Computed properties of Ti3SeS5 (P31m)

Ti3SeS5 was modelled from TiSe2 (P-3m1) by replacing 83.3% of the Se by S in an ordered pattern.

Method
r2SCAN+D3(BJ): meta-GGA DFT (our DFT code), gave the structure
HSE06+D3(BJ): hybrid DFT (our DFT code), relaxed for itself
rVV10: plane-wave DFT (our DFT code), relaxed for itself

Computing times, on virtual CPUs of a shared AMD EPYC server
Method | k-points | One run
r2SCAN+D3(BJ) (our DFT code) | 6×6×6 | 56 s on 1 CPU
rVV10 (our DFT code) | 6×6×6 | 31 s on 1 CPU
HSE06+D3(BJ) (our DFT code) | 6×6×6 | 2.2 min on 4 CPUs
RPA@r2SCAN (VASP) | n/a | not given
One run is the wall time to compute the 9-atom cell from scratch, at fixed geometry with those k-points, plus any analysis of its bands, orbitals and charges, which differs between methods. The RPA's time for a cell covers about twenty starts of its program, on the primitive cell and several k-meshes, which count as one run.

The formation energy's elemental references include the S8 molecule. HSE06+D3(BJ) (our DFT code): In tests on layered crystals, this functional made a layer's own lattice about 1% too small, and put the layers about 3% too close. The density of states is a broadened average over interpolated bands, and can be 20% or more from the value at the Fermi level itself.

Structure
The crystal is trigonal, P31m (No. 157), with a = 5.932 Å, c = 5.779 Å. Its sites are Ti 3c (0, 0.6624, 0.005); S 3c (0, 0.3309, 0.244), 2b (1/3, 2/3, 0.761); Se 1a (0, 0, 0.732).

Properties
Property | Method and value
Band gap (eV) | r2SCAN+D3(BJ) gives 0.03, HSE06+D3(BJ) gives 0.25, rVV10 gives 0.00
Formation energy (eV/atom) | r2SCAN+D3(BJ) gives −1.542, HSE06+D3(BJ) gives −1.538, rVV10 gives −1.384
Volume per atom (Å³) | r2SCAN+D3(BJ) gives 19.56, HSE06+D3(BJ) gives 18.32, rVV10 gives 20.09
Bulk modulus (GPa) | HSE06+D3(BJ) gives 50, rVV10 gives 41
Density of states within 0.4 eV of E_F (states/eV per atom) | rVV10 gives 0.29
Shear modulus (GPa) | HSE06+D3(BJ) gives 40, rVV10 gives 26

The tight-binding model GFN1-xTB has no result, as it relaxes the crystal to another structure.

Stability
At 0 K, r2SCAN+D3(BJ) finds no imaginary vibration at the zone centre. The RPA's numerical error is about 5 meV per atom in a crystal with a clear gap and 15 in one without, or at times three times that, so it doesn't resolve smaller differences. In RPA@r2SCAN (VASP), at the r2SCAN+D3(BJ) geometry, this crystal's formation energy from the elements is −1.446 eV/atom, and its energy of mixing from TiSe2 and TiS2 in the P-3m1 structure is 4.3 meV/atom.